Relaxed structures from a DFT study of interstitial B in La2O3 (P-3m1)

They can include metastable forms and reference structures, such as a clean host or a free molecule. Learned potentials proposed many of the starting structures, and made any amorphous part.

A periodic cell (BLa48O72, charge +2, atomic moments summing to 0.5 μB), relaxed in r2SCAN:
121
Lattice="-11.8058 -6.8161 0 0 -13.6322 0 -7.8705 0 12.2532" pbc="T T T"
O -1.905 -10.283 0.026
O -7.805 -6.702 0.017
O -1.767 -3.299 0.049
O -5.987 -3.451 0.051
O -9.842 -17.351 0.159
La -9.638 -8.044 0.675
La -11.799 -18.216 1.527
La -9.846 -14.761 1.514
La -5.899 -14.749 1.501
La -7.882 -11.353 1.502
La -3.896 -11.39 1.515
La -1.974 -7.985 1.487
La -5.9 -7.949 1.497
La -7.801 -4.514 1.472
La -3.888 -4.53 1.53
La -11.826 -11.326 1.566
La -1.897 -1.185 1.597
O -11.797 -15.929 2.137
O -7.866 -15.89 2.14
O -5.894 -12.475 2.14
O -3.955 -9.116 2.14
O -8.011 -9.002 2.115
O -1.943 -5.732 2.129
O -3.937 -2.234 2.13
O -9.841 -12.506 2.156
O -1.936 -12.523 2.19
O -5.879 -5.678 2.154
O -11.264 -8.591 2.494
O -10.146 -6.44 2.52
B -10.503 -7.621 3.138
O -13.789 -14.792 3.929
O -9.834 -14.778 3.927
O -5.884 -14.763 3.945
O -7.847 -11.325 3.92
O -5.936 -7.977 3.912
O -7.981 -4.562 3.869
O -3.988 -4.579 3.927
O -11.725 -18.15 3.955
O -11.756 -11.413 3.976
O -3.922 -11.361 3.96
O -13.763 -7.914 4.056
O -10.024 -7.897 4.399
La -13.734 -19.281 4.641
La -11.813 -15.875 4.595
La -7.856 -15.889 4.593
La -13.805 -12.512 4.564
La -9.801 -12.511 4.612
La -5.886 -12.492 4.6
La -7.859 -9.102 4.59
La -3.954 -9.088 4.595
La -5.949 -5.693 4.59
La -3.924 -2.311 4.573
La -12.017 -9.292 4.86
La -9.826 -5.495 4.93
O -13.773 -17.034 6.143
O -9.805 -17.003 6.114
O -11.793 -13.677 6.136
O -7.851 -13.646 6.079
O -13.819 -10.33 6.06
O -9.815 -10.32 6.145
O -5.955 -10.17 6.085
O -7.832 -6.753 6.105
O -3.96 -6.815 6.096
O -5.942 -3.449 6.088
O -15.745 -20.413 6.178
O -11.938 -6.666 6.264
La -15.739 -18.152 7.614
La -13.757 -14.791 7.616
La -9.845 -14.773 7.603
La -15.736 -11.438 7.574
La -7.908 -11.341 7.594
La -9.867 -7.96 7.608
La -5.917 -7.971 7.635
La -13.779 -7.849 7.612
La -5.878 -1.124 7.593
La -11.789 -11.437 7.675
La -7.804 -4.551 7.666
La -11.841 -4.529 7.716
O -5.916 -12.498 8.248
O -15.722 -9.126 8.214
O -11.834 -9.111 8.197
O -9.83 -5.68 8.246
O -15.743 -15.882 8.293
O -11.803 -15.892 8.325
O -13.767 -12.532 8.299
O -9.826 -12.524 8.304
O -7.907 -9.061 8.278
O -5.889 -5.728 8.322
O -7.832 -2.252 8.271
O -13.799 -5.625 8.367
O -9.847 -14.777 10.037
O -15.731 -11.417 10.027
O -7.887 -11.326 10.031
O -13.747 -7.93 10.027
O -15.75 -18.141 10.057
O -13.76 -14.788 10.108
O -11.798 -11.362 10.093
O -9.87 -7.965 10.054
O -7.865 -4.569 10.056
O -17.728 -14.844 10.153
O -17.629 -7.972 10.217
O -11.767 -4.519 10.174
La -17.728 -19.223 10.629
La -15.603 -9.2 10.555
La -7.934 -2.3 10.646
La -15.706 -15.892 10.729
La -13.765 -12.517 10.748
La -11.823 -9.091 10.719
La -7.931 -9.091 10.727
La -9.811 -5.712 10.745
La -11.782 -15.856 10.768
La -17.712 -12.538 10.762
La -9.821 -12.518 10.759
La -13.765 -5.654 10.77
O -15.742 -13.606 12.236
O -11.757 -13.646 12.239
O -7.857 -13.643 12.172
O -17.745 -10.306 12.247
O -13.823 -10.192 12.175
O -11.807 -6.862 12.233
O -7.898 -6.8 12.23

A periodic cell (BLa24O36, charge +3), relaxed in r2SCAN:
61
Lattice="7.8705 0 -6.1266 -3.9353 6.8161 -6.1266 3.9353 6.8161 6.1266" pbc="T T T"
O 3.924 6.91 -12.105
O 5.937 5.712 -8.29
O 2.058 5.688 -8.249
O 4.002 9.069 -8.035
La 3.961 4.405 -7.751
La 6.033 7.939 -7.66
La 1.964 7.934 -7.561
O 3.965 6.233 -6.194
O 5.821 3.394 -6.086
O 0.055 6.756 -6.038
O 5.944 10.45 -5.991
B 3.978 7.258 -5.316
O 2.759 7.772 -4.894
O 5.21 7.755 -4.915
La 5.969 5.403 -4.651
La 7.888 9.089 -4.726
La -0.028 9.21 -4.708
La 3.984 9.817 -4.651
La 7.926 2.229 -4.552
La 1.899 5.428 -4.643
La -1.944 5.726 -4.614
La 6.066 12.65 -4.57
La 3.936 2.233 -4.504
O -1.889 8.004 -3.952
O 7.947 11.335 -3.994
O -0.055 4.513 -3.899
O 3.943 4.497 -3.876
O 7.928 4.483 -3.892
O 5.949 1.234 -3.828
O 3.934 11.875 -3.805
O 7.643 8.965 -2.408
O 1.969 5.791 -2.25
O 5.915 5.808 -2.274
O 0.162 9.039 -2.296
O 3.935 9.238 -2.323
O 9.835 5.726 -2.105
O -0.053 2.32 -2.045
O 3.974 2.302 -1.971
O 1.889 12.545 -2.003
La 0.03 4.6 -1.501
La 3.95 4.629 -1.518
La 7.854 4.647 -1.513
La 9.741 7.988 -1.495
La -0.022 11.356 -1.489
La 1.925 1.202 -1.421
La 2.071 8.005 -1.411
La 3.943 11.499 -1.449
La 5.841 7.996 -1.35
O 0.092 6.833 0.017
O 3.922 6.918 0.001
O 7.782 7.051 -0.039
O 2.073 3.455 0.1
O 1.911 10.08 0.051
O 5.871 10.181 0.056
O 5.953 3.735 0.167
La 1.957 5.702 1.56
La 5.795 5.838 1.623
La 3.856 9.093 1.623
O 3.904 4.572 2.233
O 1.922 7.967 2.225
O 5.856 8.057 2.32

A periodic cell (BLa24O36, charge +3), relaxed in r2SCAN:
61
Lattice="7.8705 0 -6.1266 -3.9353 6.8161 -6.1266 3.9353 6.8161 6.1266" pbc="T T T"
O 1.933 5.864 -8.494
O 5.955 5.693 -8.25
O 3.884 9.14 -8.284
La 3.895 4.658 -7.673
La 5.901 7.937 -7.613
La 2.035 7.937 -7.367
B 7.603 0.691 -6.222
O 0.031 6.733 -6.174
O 3.898 6.789 -6.162
O 1.938 3.467 -6.056
O 5.621 3.612 -6.134
O 1.883 10.177 -6.107
O 5.933 10.186 -6.066
O 6.549 0.871 -5.339
La 3.846 2.351 -4.727
La 7.797 9.105 -4.683
La 5.911 12.274 -4.708
La 5.806 5.657 -4.605
La 0.008 9.111 -4.567
La 3.9 9.053 -4.6
La 8.131 2.591 -4.481
La -1.844 5.572 -4.506
La 1.9 5.563 -4.504
O 3.913 11.339 -4.083
O 1.938 7.871 -3.987
O 5.855 7.909 -4.012
O 7.913 11.36 -3.983
O 3.859 4.517 -3.892
O 7.905 4.741 -3.866
O -1.975 7.95 -3.942
O 0.013 4.265 -3.671
O 4.168 2.151 -2.357
O 7.609 9.206 -2.263
O 2.053 12.489 -2.308
O -0.006 9.065 -2.157
O 3.875 9.098 -2.19
O 1.928 5.615 -2.099
O 5.837 5.631 -2.137
O 9.865 5.777 -1.972
La 2.25 1.011 -1.561
La 5.783 7.904 -1.583
La 9.401 8.066 -1.56
La 0.077 11.317 -1.562
La 3.962 11.38 -1.612
La 3.927 4.457 -1.489
La 1.926 7.882 -1.547
La 7.832 4.611 -1.442
La -0.019 4.569 -1.325
O -0.013 1.741 -0.964
O 0.027 6.777 -0.063
O 7.673 6.95 -0.089
O 0.516 13.229 -0.068
O 3.882 6.839 0.034
O 2.07 10.281 -0.017
O 2.054 3.506 0.151
La 3.909 9.083 1.262
La 5.872 5.729 1.465
La 2.049 5.798 1.585
O 3.938 4.568 2.208
O 1.972 8.091 2.236
O 5.822 8.051 2.232

A periodic cell (BLa24O36, charge -1, atomic moments summing to 1.1 μB), relaxed in r2SCAN:
61
Lattice="7.8705 0 -6.1266 -3.9353 6.8161 -6.1266 3.9353 6.8161 6.1266" pbc="T T T"
O 5.872 5.657 -8.376
O 1.947 5.676 -8.257
O 3.846 9.057 -8.18
La 5.803 7.932 -7.678
La 3.928 4.545 -7.596
La 1.9 7.935 -7.543
O 1.973 3.405 -6.077
O 3.895 6.716 -6.104
O -0.062 6.782 -6.108
O 5.876 10.165 -6.059
O 7.812 13.616 -6.068
O 5.802 3.314 -6.028
B 7.532 6.674 -5.857
La 7.772 2.295 -4.563
La 1.929 5.635 -4.628
La -2.011 5.658 -4.621
La -0.045 9.091 -4.61
La 3.998 9.126 -4.639
La 5.886 12.502 -4.578
La 3.873 2.239 -4.54
La 7.838 9.042 -4.533
La 5.747 5.63 -4.433
O 1.982 7.993 -4.095
O -0.043 4.507 -3.978
O -2.041 7.971 -4.004
O 3.894 11.404 -3.976
O 5.852 1.118 -3.862
O 7.822 11.347 -3.945
O 3.8 4.445 -3.833
O 5.802 7.966 -3.794
O 7.795 4.451 -3.736
O 1.942 5.712 -2.266
O -0.033 9.039 -2.19
O 4.006 9.219 -2.198
O -0.034 2.285 -2.081
O 7.853 9.102 -2.121
O 1.903 12.493 -2.12
O 3.868 2.248 -2.039
O 9.79 5.632 -2.007
O 5.813 5.667 -2.014
La 2.095 8.053 -1.698
La 0.001 4.544 -1.537
La 3.902 11.41 -1.48
La 1.895 1.121 -1.44
La 3.829 4.543 -1.415
La 7.776 4.533 -1.392
La 5.888 7.975 -1.425
La 9.794 7.95 -1.409
La -0.034 11.298 -1.438
O 0.904 7.048 -0.075
O 1.89 3.504 0.043
O 5.806 3.455 0.04
O 4.008 6.901 0.048
O 1.958 10.252 -0.019
O 7.817 6.866 0.062
La 5.831 5.691 1.547
La 3.862 9.039 1.551
La 1.888 5.63 1.692
O 3.892 4.519 2.242
O 5.835 7.945 2.268
O 1.97 7.934 2.355

A periodic cell (BLa24O36, charge -1, atomic moments summing to 1.1 μB), relaxed in r2SCAN:
61
Lattice="7.8705 0 -6.1266 -3.9353 6.8161 -6.1266 3.9353 6.8161 6.1266" pbc="T T T"
O 3.915 9.192 -8.318
O 1.937 5.69 -8.191
O 5.865 5.708 -8.189
La 3.905 4.565 -7.595
La 2.01 8.001 -7.591
La 5.839 8.014 -7.597
O 6.181 3.211 -6.181
O 3.94 7.213 -6.18
O 1.971 10.259 -6.076
O 5.892 10.284 -6.104
O 7.869 13.612 -6.103
O -0.092 6.77 -5.995
O 7.816 6.925 -5.998
O 3.906 4.568 -5.24
La 3.954 2.093 -4.579
La 7.846 2.322 -4.594
La -2.025 5.712 -4.568
La 1.741 5.762 -4.574
La 6.03 5.838 -4.581
La -0.075 9.117 -4.592
La 3.878 9.094 -4.592
La 7.867 9.126 -4.564
La 5.879 12.486 -4.569
O 5.924 1.102 -3.884
O -0.102 4.547 -3.882
B 3.908 4.566 -3.89
O 7.887 4.625 -3.944
O -2.002 7.961 -3.911
O 1.863 7.977 -3.938
O 5.897 8.039 -3.883
O 3.92 11.381 -3.909
O 7.842 11.38 -3.925
O 0.042 2.241 -2.189
O 9.838 5.705 -2.157
O -0.045 9.129 -2.158
O 3.829 9.071 -2.19
O 1.931 12.494 -2.155
O 3.925 2.21 -2.061
O 1.859 5.726 -2.06
O 5.942 5.753 -2.058
O 7.851 9.111 -2.062
La 1.958 1.123 -1.482
La -0.039 4.489 -1.463
La 7.867 4.593 -1.482
La 1.901 7.974 -1.482
La 5.814 8.015 -1.466
La 9.863 7.984 -1.471
La 3.89 11.328 -1.47
La -0.027 11.38 -1.47
La 3.908 4.564 -1.381
O 5.533 10.084 -0.055
O 1.938 3.393 0.046
O 3.88 6.854 0.048
O 1.891 10.237 0.023
O 7.937 6.813 0.131
La 1.974 5.736 1.535
La 5.892 5.655 1.535
La 3.934 9.089 1.534
O 3.908 4.563 2.176
O 5.913 7.904 2.187
O 1.934 7.983 2.216

A periodic cell (BLa24O36, charge -3), relaxed in r2SCAN:
61
Lattice="7.8705 0 -6.1266 -3.9353 6.8161 -6.1266 3.9353 6.8161 6.1266" pbc="T T T"
O 4.038 9.2 -8.331
O 2.013 5.691 -8.156
O 5.9 5.693 -8.138
La 2.133 8 -7.61
La 5.944 7.99 -7.599
La 3.945 4.534 -7.448
O 6.154 3.231 -6.234
O 4.017 7.116 -6.209
O -0.156 6.718 -6.069
O 2.123 10.249 -6.108
O 6.011 10.316 -6.12
La -0.056 9.124 -4.696
La 4.042 2.107 -4.6
La 7.903 2.361 -4.613
La -2.014 5.696 -4.564
La 5.888 5.747 -4.596
La 1.806 5.756 -4.599
La 3.924 9.089 -4.617
La 7.913 9.123 -4.554
La 5.96 12.467 -4.563
B 3.876 4.516 -4.074
O 7.936 4.644 -4.021
O 1.893 8.023 -4.009
O 6.042 1.079 -3.891
O -0.134 4.54 -3.895
O -1.961 7.952 -3.937
O 5.927 8.056 -3.904
O 3.991 11.383 -3.934
O 7.886 11.361 -3.823
O 2.697 3.805 -3.574
O 9.899 5.716 -2.28
O -0.023 9.164 -2.271
O 1.964 12.469 -2.263
O 0.1 2.217 -2.201
O 3.866 9.123 -2.232
O 4.051 2.117 -1.979
O 1.852 5.824 -1.987
O 5.996 5.762 -2.043
O 7.901 9.096 -2.039
La 3.931 4.555 -1.598
La 7.931 4.626 -1.553
La 0.016 11.392 -1.551
La 2.04 1.102 -1.546
La 0.025 4.474 -1.505
La 1.926 8.042 -1.512
La 5.827 8.023 -1.514
La 9.907 7.961 -1.499
La 3.933 11.372 -1.495
O 5.656 10.137 -0.179
O 1.905 3.334 0.018
O 8.088 6.733 0.035
O 3.942 6.952 0.012
O 1.876 10.304 -0.04
O 0.03 13.54 -0.02
O 0.042 7.093 0.054
La 5.949 5.621 1.428
La 2.008 5.786 1.42
La 4.094 9.114 1.539
O 3.937 4.573 2.037
O 5.968 7.823 2.123
O 2.029 8.024 2.181

A periodic cell (BLa24O36, atomic moments summing to 0.6 μB), relaxed in r2SCAN:
61
Lattice="7.8705 0 -6.1266 -3.9353 6.8161 -6.1266 3.9353 6.8161 6.1266" pbc="T T T"
O 5.927 5.7 -8.455
O 1.948 5.626 -8.232
O 3.929 9.025 -8.221
La 3.946 4.564 -7.703
La 1.919 7.91 -7.565
La 5.916 7.892 -7.634
O 6.188 4.196 -6.243
B 5.634 3.049 -6.06
O -0.014 6.77 -6.111
O 3.971 6.771 -6.093
O 5.886 10.208 -6.12
La 2.049 5.635 -4.682
La -1.953 5.664 -4.67
La 0.001 9.046 -4.631
La 3.925 9.106 -4.612
La 7.87 9.103 -4.642
La 5.872 12.5 -4.594
La 3.784 2.108 -4.458
La 7.851 2.22 -4.51
La 5.901 5.815 -4.466
O 4.022 4.443 -3.96
O 0.058 4.532 -4.039
O 1.969 7.929 -4.02
O -1.98 7.953 -4.01
O 7.849 11.38 -3.998
O 7.802 4.496 -3.86
O 5.883 8.04 -3.915
O 3.902 11.365 -3.937
O 5.862 1.079 -3.785
O 2.081 5.7 -2.273
O 7.872 9.091 -2.267
O 9.802 5.563 -2.179
O -0.005 9.039 -2.19
O 3.904 9.088 -2.172
O -0.127 2.301 -2.13
O 5.897 5.737 -2.074
O 1.919 12.458 -2.11
O 3.835 2.216 -2.037
La 0.127 4.616 -1.656
La 9.763 7.783 -1.584
La 3.96 4.521 -1.488
La 7.831 4.484 -1.458
La 1.978 7.934 -1.522
La 5.908 8.031 -1.457
La -0.038 11.297 -1.499
La 3.901 11.345 -1.478
La 1.827 1.108 -1.43
O 5.878 3.416 0
O 1.907 3.49 -0.022
O 0.016 6.818 -0.049
O 3.884 6.792 0.021
O 11.75 6.777 -0.017
O 5.821 10.102 0.029
O 1.951 10.164 0.024
O 7.838 6.804 0.069
La 1.913 5.592 1.482
La 5.841 5.637 1.537
La 3.856 9.048 1.511
O 1.918 7.857 2.137
O 3.905 4.492 2.172
O 5.747 7.87 2.283

A periodic cell (BLa24O36, charge +3), relaxed in HSE06:
61
Lattice="7.8705 0 -6.1266 -3.9353 6.8161 -6.1266 3.9353 6.8161 6.1266" pbc="T T T"
O 4.459 5.065 -9.732
B 5.215 6.042 -9.113
O 2.035 5.618 -8.37
O 4.01 9.182 -8.213
O 5.717 5.798 -7.846
La 2.01 7.94 -7.635
La 3.754 4.458 -7.272
La 5.949 8.174 -7.332
O 5.958 3.305 -6.11
O 0.045 6.898 -6.116
O 7.891 7.051 -6.07
O 1.851 10.161 -6.054
O 6.213 10.359 -6.081
O 3.691 6.897 -6.024
La -1.821 5.598 -5.44
La 0.02 9.135 -4.706
La 5.972 12.542 -4.669
La 3.995 2.213 -4.58
La 7.872 2.281 -4.584
La 5.88 5.707 -4.603
La 3.812 9.037 -4.606
La 1.864 5.725 -4.531
La 7.909 9.139 -4.531
O 3.895 4.546 -4.059
O 3.97 11.368 -4.069
O -0.209 4.642 -3.982
O 7.833 4.574 -4.008
O 5.881 7.986 -4.029
O 5.952 1.129 -3.923
O 1.884 7.952 -3.876
O -2.311 7.219 -3.615
O -0.008 2.332 -2.263
O 9.788 5.709 -2.261
O -0.166 9.101 -2.324
O 3.948 2.293 -2.208
O 5.868 5.694 -2.187
O 3.88 9.074 -2.23
O 1.888 5.601 -2.084
O 7.798 9.181 -2.146
O 2.008 12.494 -2.086
La 4.037 11.313 -1.731
La -0.084 11.377 -1.677
La 1.937 1.229 -1.637
La -0.098 4.498 -1.558
La 3.928 4.553 -1.56
La 7.858 4.635 -1.553
La 1.879 7.963 -1.503
La 5.824 7.969 -1.545
La 9.827 7.977 -1.52
O 3.909 6.886 -0.058
O 5.755 10.273 -0.081
O 7.975 6.81 0.007
O 1.852 10.16 -0.012
O 1.903 3.099 0.107
La 5.905 5.695 1.473
La 1.93 5.757 1.468
La 3.906 9.119 1.461
O 3.918 4.6 2.068
O 5.896 7.964 2.101
O 1.951 7.989 2.184
O 3.889 6.804 6.028

A periodic cell (BLa24O36, charge +2, net moment 1 μB), relaxed in HSE06:
61
Lattice="7.8705 0 -6.1266 -3.9353 6.8161 -6.1266 3.9353 6.8161 6.1266" pbc="T T T"
O 4.462 5.049 -9.743
O 5.55 7.212 -9.732
B 5.214 6.03 -9.112
O 1.979 5.768 -8.291
O 4.019 9.198 -8.223
O 5.698 5.766 -7.845
La 2.019 7.997 -7.625
La 3.677 4.424 -7.379
La 5.94 8.163 -7.317
O 6.019 3.299 -6.073
O 0.009 6.958 -6.084
O 7.877 7.009 -6.108
O 6.171 10.339 -6.11
O 3.724 6.944 -5.997
La -1.814 5.602 -5.453
La 0.028 9.142 -4.706
La 4.01 2.204 -4.612
La 7.874 2.293 -4.582
La 1.882 5.748 -4.558
La 5.871 5.673 -4.634
La 3.861 9.05 -4.58
La 5.965 12.492 -4.609
La 7.874 9.178 -4.473
O 3.884 4.538 -4.065
O 3.916 11.392 -4.069
O -0.198 4.645 -3.995
O 7.844 4.582 -4
O 5.905 7.933 -4.034
O 5.963 1.138 -3.938
O 1.887 7.965 -3.887
O 0.011 2.332 -2.271
O 9.802 5.702 -2.259
O -0.175 9.091 -2.327
O 3.952 2.308 -2.232
O 5.858 5.69 -2.194
O 3.83 9.032 -2.214
O 1.887 5.609 -2.113
O 7.899 9.075 -2.061
O 2.011 12.495 -2.083
La 1.961 1.23 -1.65
La 4.061 11.284 -1.743
La -0.081 11.362 -1.669
La -0.088 4.496 -1.564
La 3.924 4.564 -1.573
La 5.829 7.99 -1.578
La 7.863 4.655 -1.54
La 9.874 7.947 -1.496
La 1.851 7.959 -1.496
O 5.75 10.264 -0.086
O 7.97 6.769 0.022
O 3.883 6.878 -0.036
O 1.834 10.163 -0.012
O 1.91 3.119 0.083
O 5.772 3.377 0.059
La 5.894 5.707 1.459
La 1.927 5.772 1.473
La 3.896 9.115 1.452
O 3.911 4.603 2.081
O 5.9 7.976 2.089
O 1.95 7.994 2.187
O 3.926 6.778 6.021

A periodic cell (BLa24O36, charge +1), relaxed in HSE06:
61
Lattice="7.8705 0 -6.1266 -3.9353 6.8161 -6.1266 3.9353 6.8161 6.1266" pbc="T T T"
O 5.883 5.352 -8.441
O 1.901 5.717 -8.215
La 3.85 4.453 -7.659
La 6.04 7.538 -7.728
La 1.917 7.956 -7.48
O 4.48 9.333 -7.272
B 5.633 9.712 -6.511
O 3.985 6.531 -6.163
O -0.023 6.859 -6.219
O 5.726 11.015 -6.17
O 5.916 3.211 -6.134
La 7.87 2.255 -4.851
La -2.069 5.539 -4.697
La 1.983 5.579 -4.661
La 3.993 2.225 -4.595
La 5.834 5.649 -4.614
La -0.082 9.003 -4.627
La 7.817 9.048 -4.633
La 3.839 9.06 -4.52
La 5.878 12.661 -4.48
O -0.003 4.473 -4.115
O 3.925 4.453 -3.954
O -2.086 7.844 -3.963
O 1.951 7.875 -4.031
O 7.729 11.326 -3.981
O 7.802 4.442 -3.914
O 5.814 7.932 -3.913
O 3.899 11.34 -3.915
O 6.094 1.288 -3.688
O 0.007 2.189 -2.295
O 9.825 5.713 -2.337
O -0.009 8.975 -2.255
O 3.929 2.212 -2.169
O 1.945 5.621 -2.233
O 5.794 5.719 -2.18
O 7.836 9.02 -2.232
O 1.901 12.458 -2.204
O 3.84 9.072 -2.112
La 1.976 1.083 -1.589
La 0.024 4.421 -1.638
La 7.802 4.81 -1.55
La 9.825 7.933 -1.61
La -0.028 11.306 -1.614
La 3.912 4.494 -1.514
La 1.921 7.871 -1.536
La 5.857 7.984 -1.511
La 3.88 11.363 -1.51
O -0.064 6.602 -0.125
O 5.932 10.16 -0.061
O 1.89 3.326 -0.048
O 5.761 3.387 -0.011
O 3.883 6.742 0.007
O 7.918 6.858 -0.035
O 11.707 6.878 -0.008
O 1.815 10.269 -0.041
La 1.919 5.626 1.449
La 3.935 8.995 1.433
La 5.839 5.612 1.49
O 1.915 7.926 2.015
O 3.887 4.466 2.125
O 5.929 7.892 2.102

A periodic cell (BLa24O36, net moment 1 μB), relaxed in HSE06:
61
Lattice="7.8705 0 -6.1266 -3.9353 6.8161 -6.1266 3.9353 6.8161 6.1266" pbc="T T T"
O 5.925 5.663 -8.257
O 3.983 9.182 -8.27
O 1.912 5.693 -8.223
La 3.919 4.56 -7.592
La 5.903 7.939 -7.62
La 2.046 7.993 -7.645
O 0.091 6.945 -6.155
O 3.952 6.878 -6.154
O 5.951 3.448 -6.111
O 1.981 3.457 -6.141
O 5.884 10.218 -6.077
O 7.587 12.836 -6.007
La 4.074 2.304 -4.686
La -0.002 9.008 -4.663
La 2.002 5.697 -4.642
La 5.942 5.743 -4.62
La 3.925 9.108 -4.6
La 7.855 9.146 -4.613
La 7.944 2.438 -4.542
La -1.978 5.658 -4.542
La 5.777 12.428 -4.47
O 6.026 1.111 -3.995
O 0.02 4.599 -4.02
O 3.984 4.587 -4.013
O 2 7.953 -3.953
O 7.907 4.657 -3.948
O -1.967 7.949 -3.862
O 5.906 8 -3.935
O 3.828 11.342 -3.855
O 7.848 11.336 -3.801
O 0.039 2.329 -2.341
O 4.086 2.355 -2.279
O 9.907 5.728 -2.264
O 2 5.676 -2.191
O 5.931 5.732 -2.172
O 0.021 9.005 -2.21
O 1.886 12.596 -2.169
O 3.932 9.111 -2.11
O 7.88 9.085 -2.118
La 2.116 1.299 -1.668
La 0.007 11.227 -1.663
La 9.854 8.005 -1.626
La 0.03 4.542 -1.54
La 3.996 4.587 -1.543
La 7.923 4.631 -1.488
La 1.977 7.934 -1.522
La 5.897 7.994 -1.504
La 3.858 11.406 -1.455
B 0.268 0.35 -0.064
O 1.999 3.419 -0.071
O 5.957 3.434 -0.021
O 7.929 6.729 0.021
O 0.017 6.833 -0.005
O 3.959 6.807 0.002
O 1.937 10.269 -0.035
La 3.985 9.13 1.447
La 2.008 5.739 1.468
La 5.88 5.704 1.494
O 6.002 8.008 2.043
O 3.944 4.489 2.08
O 1.974 8.014 2.097

A periodic cell (BLa24O36, charge -1, net moment 2 μB), relaxed in HSE06:
61
Lattice="7.8705 0 -6.1266 -3.9353 6.8161 -6.1266 3.9353 6.8161 6.1266" pbc="T T T"
O 5.91 5.744 -8.557
O 1.947 5.628 -8.285
O 3.962 9.038 -8.234
La 3.928 4.528 -7.737
La 5.941 7.878 -7.66
La 1.967 7.9 -7.585
O 5.931 4.56 -6.378
O 0.038 6.782 -6.126
O 3.85 6.859 -6.085
O 1.981 10.179 -6.082
O 5.882 10.208 -6.121
B 5.885 3.244 -6.03
La -1.946 5.67 -4.698
La 2.005 5.664 -4.631
La 0.029 9.065 -4.626
La 3.923 9.069 -4.607
La 7.868 9.068 -4.649
La 5.88 12.479 -4.614
La 3.916 2.188 -4.493
La 7.882 2.208 -4.511
La 5.884 5.736 -4.407
O 0.04 4.504 -4.045
O -1.915 7.964 -4.021
O 7.853 11.349 -4.031
O 3.912 4.516 -3.872
O 7.87 4.532 -3.883
O 1.964 7.933 -3.943
O 5.886 7.993 -3.899
O 3.917 11.34 -3.943
O 5.907 1.052 -3.838
O -0.009 2.242 -2.268
O 7.881 9.059 -2.263
O 9.844 5.592 -2.174
O 1.98 5.688 -2.189
O -0.008 9.076 -2.19
O 3.903 2.234 -2.075
O 3.93 9.073 -2.148
O 1.958 12.468 -2.143
O 5.904 5.687 -2.008
La 0.035 4.532 -1.62
La 9.834 7.862 -1.572
La 1.904 1.117 -1.499
La 3.903 4.525 -1.465
La 7.885 4.489 -1.468
La 1.957 7.938 -1.504
La 5.928 8.008 -1.463
La -0.003 11.319 -1.52
La 3.93 11.33 -1.507
O 1.961 3.465 -0.045
O 3.902 6.795 0.025
O 0.035 6.921 -0.037
O 5.901 10.142 -0.041
O 1.953 10.175 -0.021
O 7.907 6.776 0.051
La 1.944 5.629 1.5
La 5.892 5.644 1.512
La 3.916 9.032 1.481
O 1.956 7.89 2.13
O 3.935 4.52 2.155
O 5.859 7.879 2.195
O 3.939 6.802 6.093

A periodic cell (BLa24O36, charge -2, net moment 1 μB), relaxed in HSE06:
61
Lattice="7.8705 0 -6.1266 -3.9353 6.8161 -6.1266 3.9353 6.8161 6.1266" pbc="T T T"
O 5.959 5.7 -8.216
O 3.967 9.149 -8.238
O 1.988 5.694 -8.123
La 3.997 4.528 -7.598
La 1.995 8.023 -7.603
La 5.965 8.006 -7.605
O 2.063 3.396 -6.099
O 5.874 3.446 -6.136
O 0.058 6.897 -6.071
O 3.991 6.868 -6.062
O 5.896 10.073 -6.07
O 1.996 10.208 -6.132
La 3.974 2.288 -4.612
La 7.913 2.34 -4.551
La 2.025 5.724 -4.639
La 5.923 5.713 -4.633
La 0.042 9.104 -4.606
La 3.994 9.084 -4.618
La 7.888 9.126 -4.615
La -1.882 5.728 -4.538
La 5.867 12.463 -4.41
O 0.106 4.597 -3.992
O 3.964 4.574 -3.962
O 7.853 4.61 -4.021
O 5.919 1.15 -3.89
O -1.901 8.019 -3.871
O 2.014 7.974 -3.94
O 5.95 7.954 -3.919
O 3.942 11.31 -3.925
O 7.917 11.374 -3.886
O 0.029 2.384 -2.352
O 9.802 5.666 -2.447
O 2.073 12.508 -2.334
O 4.006 2.338 -2.179
O 2.008 5.719 -2.163
O 5.94 5.674 -2.185
O 0.072 9.111 -2.167
O 7.891 9.111 -2.182
O 3.984 9.106 -2.137
La 9.914 7.978 -1.582
La 0.073 11.43 -1.577
La 1.978 1.166 -1.541
La 0.063 4.538 -1.536
La 3.973 4.571 -1.523
La 7.95 4.623 -1.547
La 2.012 7.99 -1.511
La 5.956 7.953 -1.5
La 3.897 11.374 -1.482
O 10.737 6.202 -0.238
B 0.137 0.097 -0.078
O 3.997 6.831 -0.051
O 2.06 10.282 -0.055
O 1.977 3.471 -0.038
O 7.746 6.803 -0.022
O 0.02 6.897 -0.009
La 1.991 5.717 1.422
La 5.945 5.697 1.459
La 4.003 9.13 1.459
O 3.977 4.555 2.077
O 2.007 8.017 2.056
O 5.948 7.982 2.119
